Relaxed structures: Ta5W

In Ta5W, every Ta atom was replaced by Zr or Nb. Each began in the structure of Ta5W, and the atoms and the lattice relaxed within its symmetry.

Ta5W (C2/m), relaxed in r2SCAN (our DFT code):
{"group": "C2/m", "cell": {"a": 10.397, "b": 3.259, "c": 6.588, "beta": 108.46}, "sites": [["Ta", "2a", 0, 0, 0], ["Ta", "4i", 0.1608, 0.5, 0.3369], ["Ta", "4i", 0.1647, 0.5, 0.8266], ["W", "2c", 0, 0, 0.5]]}

Ta5W (C2/m), relaxed in PBEsol (our DFT code):
{"group": "C2/m", "cell": {"a": 10.322, "b": 3.242, "c": 6.534, "beta": 108.44}, "sites": [["Ta", "2a", 0, 0, 0], ["Ta", "4i", 0.1617, 0.5, 0.3362], ["Ta", "4i", 0.1648, 0.5, 0.8275], ["W", "2c", 0, 0, 0.5]]}

Ta5W (C2/m), relaxed in r2SCAN+D3(BJ) (our DFT code):
{"group": "C2/m", "cell": {"a": 10.349, "b": 3.245, "c": 6.556, "beta": 108.47}, "sites": [["Ta", "2a", 0, 0, 0], ["Ta", "4i", 0.1611, 0.5, 0.3366], ["Ta", "4i", 0.1648, 0.5, 0.827], ["W", "2c", 0, 0, 0.5]]}

Ta5W (C2/m), relaxed in OFR2 (VASP):
{"group": "C2/m", "cell": {"a": 10.348, "b": 3.247, "c": 6.555, "beta": 108.46}, "sites": [["Ta", "2a", 0, 0, 0], ["Ta", "4i", 0.1613, 0.5, 0.3365], ["Ta", "4i", 0.1648, 0.5, 0.8272], ["W", "2c", 0, 0, 0.5]]}

Ta5W (C2/m), relaxed in HSE06 (our DFT code):
{"group": "C2/m", "cell": {"a": 10.395, "b": 3.262, "c": 6.6, "beta": 108.49}, "sites": [["Ta", "2a", 0, 0, 0], ["Ta", "4i", 0.1592, 0.5, 0.3372], ["Ta", "4i", 0.1643, 0.5, 0.8256], ["W", "2c", 0, 0, 0.5]]}

Ta5W (C2/m), relaxed in LDA (SIESTA):
{"group": "C2/m", "cell": {"a": 10.23, "b": 3.217, "c": 6.472, "beta": 108.43}, "sites": [["Ta", "2a", 0, 0, 0], ["Ta", "4i", 0.1622, 0.5, 0.3357], ["Ta", "4i", 0.165, 0.5, 0.8284], ["W", "2c", 0, 0, 0.5]]}

Zr5W (C2/m), relaxed in OFR2 (VASP):
{"group": "C2/m", "cell": {"a": 11.049, "b": 3.4, "c": 7.271, "beta": 110.12}, "sites": [["W", "2c", 0, 0, 0.5], ["Zr", "2a", 0, 0, 0], ["Zr", "4i", 0.1485, 0.5, 0.355], ["Zr", "4i", 0.1632, 0.5, 0.8073]]}

Nb5W (C2/m), relaxed in PBEsol (our DFT code):
{"group": "C2/m", "cell": {"a": 10.298, "b": 3.239, "c": 6.506, "beta": 108.58}, "sites": [["Nb", "2a", 0, 0, 0], ["Nb", "4i", 0.164, 0.5, 0.3357], ["Nb", "4i", 0.1641, 0.5, 0.8285], ["W", "2c", 0, 0, 0.5]]}

Nb5W (C2/m), relaxed in r2SCAN+D3(BJ) (our DFT code):
{"group": "C2/m", "cell": {"a": 10.341, "b": 3.248, "c": 6.528, "beta": 108.66}, "sites": [["Nb", "2a", 0, 0, 0], ["Nb", "4i", 0.1636, 0.5, 0.3358], ["Nb", "4i", 0.1639, 0.5, 0.8281], ["W", "2c", 0, 0, 0.5]]}

Nb5W (C2/m), relaxed in OFR2 (VASP):
{"group": "C2/m", "cell": {"a": 10.328, "b": 3.246, "c": 6.524, "beta": 108.65}, "sites": [["Nb", "2a", 0, 0, 0], ["Nb", "4i", 0.1637, 0.5, 0.3358], ["Nb", "4i", 0.164, 0.5, 0.8282], ["W", "2c", 0, 0, 0.5]]}

Nb5W (C2/m), relaxed in HSE06 (our DFT code):
{"group": "C2/m", "cell": {"a": 10.415, "b": 3.246, "c": 6.551, "beta": 109.15}, "sites": [["Nb", "2a", 0, 0, 0], ["Nb", "4i", 0.1622, 0.5, 0.3357], ["Nb", "4i", 0.1635, 0.5, 0.8269], ["W", "2c", 0, 0, 0.5]]}

Nb5W (C2/m), relaxed in LDA (SIESTA):
{"group": "C2/m", "cell": {"a": 10.238, "b": 3.222, "c": 6.472, "beta": 108.57}, "sites": [["Nb", "2a", 0, 0, 0], ["Nb", "4i", 0.1642, 0.5, 0.3357], ["Nb", "4i", 0.1642, 0.5, 0.8287], ["W", "2c", 0, 0, 0.5]]}

Zr5W (C2/m), held on the lattice of Ta5W, relaxed in r2SCAN (our DFT code):
{"group": "C2/m", "cell": {"a": 10.398, "b": 3.26, "c": 6.587, "beta": 108.46}, "sites": [["W", "2c", 0, 0, 0.5], ["Zr", "2a", 0, 0, 0], ["Zr", "4i", 0.1558, 0.5, 0.3452], ["Zr", "4i", 0.1655, 0.5, 0.8189]]}

Zr5W (C2/m), held on the lattice of Ta5W, relaxed in PBEsol (our DFT code):
{"group": "C2/m", "cell": {"a": 10.322, "b": 3.242, "c": 6.534, "beta": 108.45}, "sites": [["W", "2c", 0, 0, 0.5], ["Zr", "2a", 0, 0, 0], ["Zr", "4i", 0.1573, 0.5, 0.3431], ["Zr", "4i", 0.1651, 0.5, 0.8203]]}

Zr5W (C2/m), held on the lattice of Ta5W, relaxed in OFR2 (VASP):
{"group": "C2/m", "cell": {"a": 10.349, "b": 3.247, "c": 6.554, "beta": 108.46}, "sites": [["W", "2c", 0, 0, 0.5], ["Zr", "2a", 0, 0, 0], ["Zr", "4i", 0.1564, 0.5, 0.3441], ["Zr", "4i", 0.1654, 0.5, 0.8195]]}
